Relaxed structures: Ga5N2P2As

In Ga5N2P2As, every Ga atom was replaced by B or In. Each began in the structure of Ga5N2P2As, and the atoms and the lattice relaxed within its symmetry.

Ga5N2P2As (R3m), relaxed in PBEsol (our DFT code):
{"group": "R3m", "cell": {"a": 3.612, "c": 44.911}, "sites": [["As", "3a", 0, 0, 0.4458], ["Ga", "3a", 0, 0, 0.0028], ["Ga", "3a", 0, 0, 0.2084], ["Ga", "3a", 0, 0, 0.391], ["Ga", "3a", 0, 0, 0.597], ["Ga", "3a", 0, 0, 0.8029], ["N", "3a", 0, 0, 0.0465], ["N", "3a", 0, 0, 0.2518], ["P", "3a", 0, 0, 0.6492], ["P", "3a", 0, 0, 0.8544]]}

Ga5N2P2As (R3m), relaxed in r2SCAN+SOC (our DFT code):
{"group": "R3m", "cell": {"a": 3.625, "c": 44.836}, "sites": [["As", "3a", 0, 0, 0.5539], ["Ga", "3a", 0, 0, 0.1974], ["Ga", "3a", 0, 0, 0.4029], ["Ga", "3a", 0, 0, 0.6085], ["Ga", "3a", 0, 0, 0.7918], ["Ga", "3a", 0, 0, 0.9972], ["N", "3a", 0, 0, 0.7484], ["N", "3a", 0, 0, 0.9535], ["P", "3a", 0, 0, 0.1457], ["P", "3a", 0, 0, 0.3507]]}

Ga5N2P2As (R3m), relaxed in HSE06 (our DFT code):
{"group": "R3m", "cell": {"a": 3.627, "c": 44.922}, "sites": [["As", "3a", 0, 0, 0.554], ["Ga", "3a", 0, 0, 0.1975], ["Ga", "3a", 0, 0, 0.403], ["Ga", "3a", 0, 0, 0.6084], ["Ga", "3a", 0, 0, 0.7918], ["Ga", "3a", 0, 0, 0.997], ["N", "3a", 0, 0, 0.7484], ["N", "3a", 0, 0, 0.9535], ["P", "3a", 0, 0, 0.1457], ["P", "3a", 0, 0, 0.3507]]}

Ga5N2P2As (R3m), relaxed in HSEsol (our DFT code):
{"group": "R3m", "cell": {"a": 3.594, "c": 44.61}, "sites": [["As", "3a", 0, 0, 0.5541], ["Ga", "3a", 0, 0, 0.1975], ["Ga", "3a", 0, 0, 0.403], ["Ga", "3a", 0, 0, 0.6085], ["Ga", "3a", 0, 0, 0.7917], ["Ga", "3a", 0, 0, 0.997], ["N", "3a", 0, 0, 0.7483], ["N", "3a", 0, 0, 0.9534], ["P", "3a", 0, 0, 0.1458], ["P", "3a", 0, 0, 0.3508]]}

Ga5N2P2As (R3m), relaxed in AM05 (SIESTA):
{"group": "R3m", "cell": {"a": 3.64, "c": 45.142}, "sites": [["As", "3a", 0, 0, 0.4459], ["Ga", "3a", 0, 0, 0.0027], ["Ga", "3a", 0, 0, 0.2083], ["Ga", "3a", 0, 0, 0.3911], ["Ga", "3a", 0, 0, 0.597], ["Ga", "3a", 0, 0, 0.803], ["N", "3a", 0, 0, 0.0465], ["N", "3a", 0, 0, 0.2517], ["P", "3a", 0, 0, 0.6493], ["P", "3a", 0, 0, 0.8544]]}

B5N2P2As (R3m), relaxed in PBEsol (our DFT code):
{"group": "R3m", "cell": {"a": 3.009, "c": 37.09}, "sites": [["As", "3a", 0, 0, 0.5527], ["B", "3a", 0, 0, 0.1972], ["B", "3a", 0, 0, 0.403], ["B", "3a", 0, 0, 0.6081], ["B", "3a", 0, 0, 0.792], ["B", "3a", 0, 0, 0.9971], ["N", "3a", 0, 0, 0.7495], ["N", "3a", 0, 0, 0.9545], ["P", "3a", 0, 0, 0.1455], ["P", "3a", 0, 0, 0.3505]]}

B5N2P2As (R3m), relaxed in r2SCAN+SOC (our DFT code):
{"group": "R3m", "cell": {"a": 3.026, "c": 37.116}, "sites": [["As", "3a", 0, 0, 0.4476], ["B", "3a", 0, 0, 0.0028], ["B", "3a", 0, 0, 0.2077], ["B", "3a", 0, 0, 0.3922], ["B", "3a", 0, 0, 0.5971], ["B", "3a", 0, 0, 0.8026], ["N", "3a", 0, 0, 0.0455], ["N", "3a", 0, 0, 0.2503], ["P", "3a", 0, 0, 0.6496], ["P", "3a", 0, 0, 0.8545]]}

B5N2P2As (R3m), relaxed in HSE06 (our DFT code):
{"group": "R3m", "cell": {"a": 3.01, "c": 37.036}, "sites": [["As", "3a", 0, 0, 0.4475], ["B", "3a", 0, 0, 0.0029], ["B", "3a", 0, 0, 0.2079], ["B", "3a", 0, 0, 0.392], ["B", "3a", 0, 0, 0.5969], ["B", "3a", 0, 0, 0.8027], ["N", "3a", 0, 0, 0.0455], ["N", "3a", 0, 0, 0.2504], ["P", "3a", 0, 0, 0.6496], ["P", "3a", 0, 0, 0.8546]]}

B5N2P2As (R3m), relaxed in HSEsol (our DFT code):
{"group": "R3m", "cell": {"a": 2.995, "c": 36.917}, "sites": [["As", "3a", 0, 0, 0.4474], ["B", "3a", 0, 0, 0.003], ["B", "3a", 0, 0, 0.208], ["B", "3a", 0, 0, 0.3919], ["B", "3a", 0, 0, 0.5969], ["B", "3a", 0, 0, 0.8027], ["N", "3a", 0, 0, 0.0455], ["N", "3a", 0, 0, 0.2505], ["P", "3a", 0, 0, 0.6496], ["P", "3a", 0, 0, 0.8545]]}

B5N2P2As (R3m), relaxed in AM05 (SIESTA):
{"group": "R3m", "cell": {"a": 3.02, "c": 37.274}, "sites": [["As", "3a", 0, 0, 0.5528], ["B", "3a", 0, 0, 0.1971], ["B", "3a", 0, 0, 0.4031], ["B", "3a", 0, 0, 0.6082], ["B", "3a", 0, 0, 0.7919], ["B", "3a", 0, 0, 0.997], ["N", "3a", 0, 0, 0.7495], ["N", "3a", 0, 0, 0.9545], ["P", "3a", 0, 0, 0.1454], ["P", "3a", 0, 0, 0.3505]]}

In5N2P2As (R3m), relaxed in PBEsol (our DFT code):
{"group": "R3m", "cell": {"a": 3.91, "c": 49.021}, "sites": [["As", "3a", 0, 0, 0.5546], ["In", "3a", 0, 0, 0.1971], ["In", "3a", 0, 0, 0.4029], ["In", "3a", 0, 0, 0.6087], ["In", "3a", 0, 0, 0.7917], ["In", "3a", 0, 0, 0.9972], ["N", "3a", 0, 0, 0.7477], ["N", "3a", 0, 0, 0.9529], ["P", "3a", 0, 0, 0.1461], ["P", "3a", 0, 0, 0.3511]]}

In5N2P2As (R3m), relaxed in r2SCAN+SOC (our DFT code):
{"group": "R3m", "cell": {"a": 3.932, "c": 49.057}, "sites": [["As", "3a", 0, 0, 0.4456], ["In", "3a", 0, 0, 0.0028], ["In", "3a", 0, 0, 0.2081], ["In", "3a", 0, 0, 0.3916], ["In", "3a", 0, 0, 0.5971], ["In", "3a", 0, 0, 0.8027], ["N", "3a", 0, 0, 0.0472], ["N", "3a", 0, 0, 0.2521], ["P", "3a", 0, 0, 0.649], ["P", "3a", 0, 0, 0.8539]]}

In5N2P2As (R3m), relaxed in HSE06 (our DFT code):
{"group": "R3m", "cell": {"a": 3.926, "c": 48.996}, "sites": [["As", "3a", 0, 0, 0.5544], ["In", "3a", 0, 0, 0.1974], ["In", "3a", 0, 0, 0.4028], ["In", "3a", 0, 0, 0.6083], ["In", "3a", 0, 0, 0.792], ["In", "3a", 0, 0, 0.9972], ["N", "3a", 0, 0, 0.748], ["N", "3a", 0, 0, 0.9529], ["P", "3a", 0, 0, 0.1461], ["P", "3a", 0, 0, 0.351]]}

In5N2P2As (R3m), relaxed in HSEsol (our DFT code):
{"group": "R3m", "cell": {"a": 3.887, "c": 48.633}, "sites": [["As", "3a", 0, 0, 0.5545], ["In", "3a", 0, 0, 0.1974], ["In", "3a", 0, 0, 0.4029], ["In", "3a", 0, 0, 0.6084], ["In", "3a", 0, 0, 0.7919], ["In", "3a", 0, 0, 0.9971], ["N", "3a", 0, 0, 0.7479], ["N", "3a", 0, 0, 0.9528], ["P", "3a", 0, 0, 0.1462], ["P", "3a", 0, 0, 0.351]]}

In5N2P2As (R3m), relaxed in AM05 (SIESTA):
{"group": "R3m", "cell": {"a": 3.952, "c": 49.246}, "sites": [["As", "3a", 0, 0, 0.4457], ["In", "3a", 0, 0, 0.0026], ["In", "3a", 0, 0, 0.208], ["In", "3a", 0, 0, 0.3915], ["In", "3a", 0, 0, 0.5971], ["In", "3a", 0, 0, 0.8028], ["N", "3a", 0, 0, 0.0472], ["N", "3a", 0, 0, 0.2522], ["P", "3a", 0, 0, 0.6491], ["P", "3a", 0, 0, 0.8539]]}
